Relaxed structures: TaMn4Ru

Biaxial strain was applied to TaMn4Ru in the (111) plane. Positive strain is tensile. The atoms and the rest of the lattice relaxed, so that the only stress is the imposed one.

TaMn4Ru (F-43m), relaxed in rVV10 (VASP):
{"group": "F-43m", "cell": {"a": 6.716}, "sites": [["Mn", "16e", 0.1259, 0.1259, 0.3741], ["Ru", "4d", 0.25, 0.25, 0.75], ["Ta", "4a", 0, 0, 0]]}

TaMn4Ru (F-43m), relaxed in BEEF-vdW (VASP):
{"group": "F-43m", "cell": {"a": 6.692}, "sites": [["Mn", "16e", 0.1259, 0.1259, 0.6259], ["Ru", "4c", 0.25, 0.25, 0.25], ["Ta", "4a", 0, 0, 0]]}

TaMn4Ru (F-43m), relaxed in HSE06 (our DFT code):
{"group": "F-43m", "cell": {"a": 6.611}, "sites": [["Mn", "16e", 0.131, 0.131, 0.369], ["Ru", "4d", 0.25, 0.25, 0.75], ["Ta", "4a", 0, 0, 0]]}

TaMn4Ru (F-43m), relaxed in HISS (our DFT code):
{"group": "F-43m", "cell": {"a": 6.603}, "sites": [["Mn", "16e", 0.1324, 0.1324, 0.6324], ["Ru", "4c", 0.25, 0.25, 0.25], ["Ta", "4a", 0, 0, 0]]}

TaMn4Ru (F-43m), -2% biaxial strain in the (111) plane, relaxed in r2SCAN (our DFT code):
{"group": "R3m", "cell": {"a": 4.594, "c": 11.688}, "sites": [["Mn", "3a", 0, 0, 0.3757], ["Mn", "9b", 0.0045, 0.5023, 0.8751], ["Ru", "3a", 0, 0, 0.7504], ["Ta", "3a", 0, 0, 0.9986]]}

TaMn4Ru (F-43m), -2% biaxial strain in the (111) plane, relaxed in PBEsol (our DFT code):
{"group": "R3m", "cell": {"a": 4.576, "c": 11.637}, "sites": [["Mn", "3a", 0, 0, 0.624], ["Mn", "9b", 0.1683, 0.3366, 0.4583], ["Ru", "3a", 0, 0, 0.2498], ["Ta", "3a", 0, 0, 0.0011]]}

TaMn4Ru (F-43m), -2% biaxial strain in the (111) plane, relaxed in rVV10 (VASP):
{"group": "R3m", "cell": {"a": 4.654, "c": 11.835}, "sites": [["Mn", "3a", 0, 0, 0.3756], ["Mn", "9b", 0.0037, 0.5019, 0.875], ["Ru", "3a", 0, 0, 0.7503], ["Ta", "3a", 0, 0, 0.9989]]}

TaMn4Ru (F-43m), -2% biaxial strain in the (111) plane, relaxed in BEEF-vdW (VASP):
{"group": "R3m", "cell": {"a": 4.637, "c": 11.791}, "sites": [["Mn", "3a", 0, 0, 0.3755], ["Mn", "9b", 0.0033, 0.5016, 0.8751], ["Ru", "3a", 0, 0, 0.7503], ["Ta", "3a", 0, 0, 0.999]]}

TaMn4Ru (F-43m), -2% biaxial strain in the (111) plane, relaxed in HSE06 (our DFT code):
{"group": "R3m", "cell": {"a": 4.581, "c": 11.647}, "sites": [["Mn", "3a", 0, 0, 0.368], ["Mn", "9b", 0.0132, 0.5066, 0.8765], ["Ru", "3a", 0, 0, 0.7522], ["Ta", "3a", 0, 0, 0.0004]]}

TaMn4Ru (F-43m), -2% biaxial strain in the (111) plane, relaxed in HISS (our DFT code):
{"group": "R3m", "cell": {"a": 4.576, "c": 11.63}, "sites": [["Mn", "3a", 0, 0, 0.3654], ["Mn", "9b", 0.0166, 0.5083, 0.8766], ["Ru", "3a", 0, 0, 0.7525], ["Ta", "3a", 0, 0, 0.0024]]}

TaMn4Ru (F-43m), -1% biaxial strain in the (111) plane, relaxed in r2SCAN (our DFT code):
{"group": "R3m", "cell": {"a": 4.641, "c": 11.582}, "sites": [["Mn", "3a", 0, 0, 0.6253], ["Mn", "9b", 0.1686, 0.3373, 0.4581], ["Ru", "3a", 0, 0, 0.2498], ["Ta", "3a", 0, 0, 0.0007]]}

TaMn4Ru (F-43m), -1% biaxial strain in the (111) plane, relaxed in rVV10 (VASP):
{"group": "R3m", "cell": {"a": 4.701, "c": 11.73}, "sites": [["Mn", "3a", 0, 0, 0.3748], ["Mn", "9b", 0.0031, 0.5015, 0.8752], ["Ru", "3a", 0, 0, 0.7502], ["Ta", "3a", 0, 0, 0.9995]]}

TaMn4Ru (F-43m), +1% biaxial strain in the (111) plane, relaxed in r2SCAN (our DFT code):
{"group": "R3m", "cell": {"a": 4.735, "c": 11.391}, "sites": [["Mn", "3a", 0, 0, 0.3729], ["Mn", "9b", 0.0027, 0.5013, 0.8756], ["Ru", "3a", 0, 0, 0.7498], ["Ta", "3a", 0, 0, 0.0006]]}

TaMn4Ru (F-43m), +1% biaxial strain in the (111) plane, relaxed in PBEsol (our DFT code):
{"group": "R3m", "cell": {"a": 4.716, "c": 11.347}, "sites": [["Mn", "3a", 0, 0, 0.3736], ["Mn", "9b", 0.0011, 0.5006, 0.8753], ["Ru", "3a", 0, 0, 0.7499], ["Ta", "3a", 0, 0, 0.0005]]}

TaMn4Ru (F-43m), +1% biaxial strain in the (111) plane, relaxed in rVV10 (VASP):
{"group": "R3m", "cell": {"a": 4.796, "c": 11.54}, "sites": [["Mn", "3a", 0, 0, 0.3734], ["Mn", "9b", 0.0019, 0.501, 0.8754], ["Ru", "3a", 0, 0, 0.7499], ["Ta", "3a", 0, 0, 0.0004]]}

TaMn4Ru (F-43m), +1% biaxial strain in the (111) plane, relaxed in BEEF-vdW (VASP):
{"group": "R3m", "cell": {"a": 4.779, "c": 11.5}, "sites": [["Mn", "3a", 0, 0, 0.3735], ["Mn", "9b", 0.0018, 0.5009, 0.8754], ["Ru", "3a", 0, 0, 0.7499], ["Ta", "3a", 0, 0, 0.0004]]}

TaMn4Ru (F-43m), +1% biaxial strain in the (111) plane, relaxed in HSE06 (our DFT code):
{"group": "R3m", "cell": {"a": 4.722, "c": 11.361}, "sites": [["Mn", "3a", 0, 0, 0.3698], ["Mn", "9b", 0.0177, 0.5089, 0.8773], ["Ru", "3a", 0, 0, 0.7487], ["Ta", "3a", 0, 0, 0.9996]]}

TaMn4Ru (F-43m), +2% biaxial strain in the (111) plane, relaxed in r2SCAN (our DFT code):
{"group": "R3m", "cell": {"a": 4.782, "c": 11.304}, "sites": [["Mn", "3a", 0, 0, 0.3722], ["Mn", "9b", 0.0022, 0.5011, 0.8757], ["Ru", "3a", 0, 0, 0.7497], ["Ta", "3a", 0, 0, 0.0011]]}

TaMn4Ru (F-43m), +2% biaxial strain in the (111) plane, relaxed in PBEsol (our DFT code):
{"group": "R3m", "cell": {"a": 4.762, "c": 11.262}, "sites": [["Mn", "3a", 0, 0, 0.3731], ["Mn", "9b", 0.0007, 0.5003, 0.8754], ["Ru", "3a", 0, 0, 0.7499], ["Ta", "3a", 0, 0, 0.0008]]}

TaMn4Ru (F-43m), +2% biaxial strain in the (111) plane, relaxed in rVV10 (VASP):
{"group": "R3m", "cell": {"a": 4.844, "c": 11.454}, "sites": [["Mn", "3a", 0, 0, 0.373], ["Mn", "9b", 0.0016, 0.5008, 0.8755], ["Ru", "3a", 0, 0, 0.7497], ["Ta", "3a", 0, 0, 0.0007]]}

TaMn4Ru (F-43m), +2% biaxial strain in the (111) plane, relaxed in BEEF-vdW (VASP):
{"group": "R3m", "cell": {"a": 4.826, "c": 11.415}, "sites": [["Mn", "3a", 0, 0, 0.3731], ["Mn", "9b", 0.0014, 0.5007, 0.8755], ["Ru", "3a", 0, 0, 0.7498], ["Ta", "3a", 0, 0, 0.0007]]}

TaMn4Ru (F-43m), +2% biaxial strain in the (111) plane, relaxed in HSE06 (our DFT code):
{"group": "R3m", "cell": {"a": 4.768, "c": 11.275}, "sites": [["Mn", "3a", 0, 0, 0.3708], ["Mn", "9b", 0.0194, 0.5097, 0.8775], ["Ru", "3a", 0, 0, 0.7474], ["Ta", "3a", 0, 0, 0.9992]]}

TaMn4Ru (F-43m), +2% biaxial strain in the (111) plane, relaxed in HISS (our DFT code):
{"group": "R3m", "cell": {"a": 4.763, "c": 11.262}, "sites": [["Mn", "3a", 0, 0, 0.3699], ["Mn", "9b", 0.0229, 0.5114, 0.8782], ["Ru", "3a", 0, 0, 0.7474], ["Ta", "3a", 0, 0, 0.998]]}

TaMn4Ru (F-43m), +2% biaxial strain in the (111) plane, other dimensions held, relaxed in r2SCAN (our DFT code):
{"group": "R3m", "cell": {"a": 4.782, "c": 11.483}, "sites": [["Mn", "3a", 0, 0, 0.3724], ["Mn", "9b", 0.0033, 0.5017, 0.8757], ["Ru", "3a", 0, 0, 0.7498], ["Ta", "3a", 0, 0, 0.0008]]}

TaMn4Ru (F-43m), +2% biaxial strain in the (111) plane, other dimensions held, relaxed in PBEsol (our DFT code):
{"group": "R3m", "cell": {"a": 4.762, "c": 11.437}, "sites": [["Mn", "3a", 0, 0, 0.3733], ["Mn", "9b", 0.0012, 0.5006, 0.8754], ["Ru", "3a", 0, 0, 0.75], ["Ta", "3a", 0, 0, 0.0006]]}

TaMn4Ru (F-43m), +2% biaxial strain in the (111) plane, other dimensions held, relaxed in rVV10 (VASP):
{"group": "R3m", "cell": {"a": 4.844, "c": 11.632}, "sites": [["Mn", "3a", 0, 0, 0.3731], ["Mn", "9b", 0.0022, 0.5011, 0.8755], ["Ru", "3a", 0, 0, 0.7498], ["Ta", "3a", 0, 0, 0.0005]]}

TaMn4Ru (F-43m), +2% biaxial strain in the (111) plane, other dimensions held, relaxed in BEEF-vdW (VASP):
{"group": "R3m", "cell": {"a": 4.826, "c": 11.59}, "sites": [["Mn", "3a", 0, 0, 0.3732], ["Mn", "9b", 0.002, 0.501, 0.8755], ["Ru", "3a", 0, 0, 0.7499], ["Ta", "3a", 0, 0, 0.0005]]}

TaMn4Ru (F-43m), +2% biaxial strain in the (111) plane, other dimensions held, relaxed in HISS (our DFT code):
{"group": "R3m", "cell": {"a": 4.763, "c": 11.437}, "sites": [["Mn", "3a", 0, 0, 0.3684], ["Mn", "9b", 0.0228, 0.5114, 0.8781], ["Ru", "3a", 0, 0, 0.7487], ["Ta", "3a", 0, 0, 0.9986]]}
